Relaxed structures: YScAlN3

In YScAlN3, every Sc atom was replaced by Ga or In. Each began in the structure of YScAlN3, and the atoms and the lattice relaxed within its symmetry.

YGaAlN3 (I4mm), held on the lattice of YScAlN3, relaxed in PBEsol (Quantum ESPRESSO):
{"group": "I4mm", "cell": {"a": 3.233, "c": 13.382}, "sites": [["Al", "2a", 0, 0, 0.9978], ["Ga", "2a", 0, 0, 0.3491], ["N", "2a", 0, 0, 0.1465], ["N", "2a", 0, 0, 0.4915], ["N", "2a", 0, 0, 0.8463], ["Y", "2a", 0, 0, 0.6688]]}
